Relaxed structures: AgCoO2

Films of AgCoO2 with (11-20) faces were cut to different thicknesses. Each has the bulk's composition, and bare surfaces. Indices refer to the conventional cell of the ordered crystal (R-3m). The in-plane lattice was held at the bulk's, and all atoms relaxed.

The (11-20) surface of AgCoO2 (R-3m), 4.3 Å film, relaxed in PBEsol:
12
Lattice="6.3385 0 0 -1.275 4.7559 0 0 0 15.8428" pbc="T T F"
Ag -0.637 2.378 6.548
O 3.72 1.712 6.551
O 1.343 3.044 6.551
Co 3.169 0 6.657
Ag 0 0 7.921
O 1.98 0.632 7.921
Co 2.532 2.378 7.921
O 3.083 4.124 7.921
Co 3.169 0 9.186
O 3.72 1.712 9.292
Ag -0.637 2.378 9.295
O 1.343 3.044 9.292

The (11-20) surface of AgCoO2 (R-3m), 4.3 Å film, relaxed in r2SCAN:
12
Lattice="6.3593 -0.0045 0 -1.2825 4.7841 0 0 0 15.8428" pbc="T T F"
O 3.727 1.743 6.524
Ag -0.641 2.392 6.512
O 1.35 3.037 6.524
Co 3.18 -0.002 6.624
Ag 0 0 7.921
O 2.047 0.607 7.921
Co 2.538 2.39 7.921
O 3.03 4.173 7.921
Co 3.18 -0.002 9.218
O 3.727 1.743 9.319
Ag -0.641 2.392 9.331
O 1.35 3.037 9.319

The (11-20) surface of AgCoO2 (R-3m), 5.7 Å film, relaxed in PBEsol:
16
Lattice="6.3385 0 0 -1.275 4.7559 0 0 0 17.2642" pbc="T T F"
O 3.721 1.731 6.54
O 1.342 3.025 6.54
Ag -0.637 2.378 6.578
Co 3.169 0 6.654
Ag 0 0 7.893
O 2.033 0.591 7.933
Co 2.532 2.378 7.863
O 3.031 4.165 7.933
O 3.668 1.787 9.331
O 1.395 2.969 9.331
Co 3.169 0 9.401
Ag -0.637 2.378 9.372
Co 2.532 2.378 10.61
Ag 0 0 10.686
O 1.98 0.647 10.724
O 3.084 4.109 10.724

The (11-20) surface of AgCoO2 (R-3m), 5.7 Å film, relaxed in r2SCAN:
16
Lattice="6.3593 -0.0045 0 -1.2825 4.7841 0 0 0 17.2642" pbc="T T F"
O 3.731 1.747 6.533
Ag -0.641 2.392 6.532
O 1.346 3.032 6.533
Co 3.18 -0.002 6.653
Ag 0 0 7.87
O 2.043 0.581 7.926
Co 2.538 2.39 7.859
O 3.034 4.199 7.926
O 3.675 1.807 9.339
O 1.402 2.973 9.339
Co 3.18 -0.002 9.405
Ag -0.641 2.392 9.394
Co 2.538 2.39 10.611
Ag 0 0 10.732
O 1.987 0.64 10.732
O 3.09 4.139 10.732

The (11-20) surface of AgCoO2 (R-3m), 7.1 Å film, relaxed in PBEsol:
20
Lattice="6.3385 0 0 -1.275 4.7559 0 0 0 18.6856" pbc="T T F"
O 3.725 1.731 6.546
O 1.339 3.025 6.546
Co 3.169 0 6.638
Ag -0.637 2.378 6.552
Ag 0 0 7.91
O 2.033 0.587 7.936
Co 2.532 2.378 7.88
O 3.03 4.169 7.936
Co 3.169 0 9.343
O 3.647 1.827 9.343
Ag -0.637 2.378 9.343
O 1.416 2.929 9.343
O 2.033 0.587 10.749
O 3.03 4.169 10.749
Ag 0 0 10.776
Co 2.532 2.378 10.806
Co 3.169 0 12.047
O 3.725 1.731 12.139
Ag -0.637 2.378 12.134
O 1.339 3.025 12.139

The (11-20) surface of AgCoO2 (R-3m), 7.1 Å film, relaxed in r2SCAN:
20
Lattice="6.3593 -0.0045 0 -1.2825 4.7841 0 0 0 18.6856" pbc="T T F"
O 3.729 1.749 6.525
Ag -0.641 2.392 6.495
O 1.348 3.03 6.525
Co 3.18 -0.002 6.639
Ag 0 0 7.853
O 2.047 0.58 7.927
Co 2.538 2.39 7.882
O 3.029 4.2 7.927
Co 3.18 -0.002 9.343
O 3.675 1.837 9.343
Ag -0.641 2.392 9.343
O 1.402 2.942 9.343
Ag 0 0 10.832
O 2.047 0.58 10.759
Co 2.538 2.39 10.804
O 3.029 4.2 10.759
Co 3.18 -0.002 12.047
O 3.729 1.749 12.161
Ag -0.641 2.392 12.191
O 1.348 3.03 12.161

The (11-20) surface of AgCoO2 (R-3m), 8.5 Å film, relaxed in PBEsol:
24
Lattice="6.3385 0 0 -1.275 4.7559 0 0 0 20.107" pbc="T T F"
O 3.723 1.733 6.543
O 1.34 3.023 6.543
Co 3.169 0 6.648
Ag -0.637 2.378 6.557
Ag 0 0 7.895
O 2.033 0.587 7.939
Co 2.532 2.378 7.872
O 3.03 4.168 7.939
O 3.654 1.825 9.343
O 1.409 2.931 9.343
Co 3.169 0 9.363
Ag -0.637 2.378 9.357
Ag 0 0 10.75
Co 2.532 2.378 10.744
O 2.047 0.553 10.764
O 3.017 4.203 10.764
Co 3.169 0 12.235
O 3.668 1.791 12.168
Ag -0.637 2.378 12.212
O 1.396 2.965 12.168
Co 2.532 2.378 13.459
Ag 0 0 13.55
O 1.978 0.645 13.564
O 3.086 4.111 13.564

The (11-20) surface of AgCoO2 (R-3m), 8.5 Å film, relaxed in r2SCAN:
24
Lattice="6.3593 -0.0045 0 -1.2825 4.7841 0 0 0 20.107" pbc="T T F"
O 3.73 1.749 6.524
Ag -0.641 2.392 6.493
O 1.347 3.031 6.524
Co 3.18 -0.002 6.643
Ag 0 0 7.837
O 2.044 0.579 7.924
Co 2.538 2.39 7.87
O 3.033 4.2 7.924
O 3.674 1.836 9.342
Ag -0.641 2.392 9.342
O 1.403 2.943 9.342
Co 3.18 -0.002 9.366
Co 2.538 2.39 10.741
Ag 0 0 10.765
O 2.044 0.551 10.765
O 3.033 4.228 10.765
Co 3.18 -0.002 12.237
O 3.674 1.808 12.183
O 1.403 2.971 12.183
Ag -0.641 2.392 12.27
Co 2.538 2.39 13.464
Ag 0 0 13.614
O 1.988 0.638 13.583
O 3.088 4.141 13.583
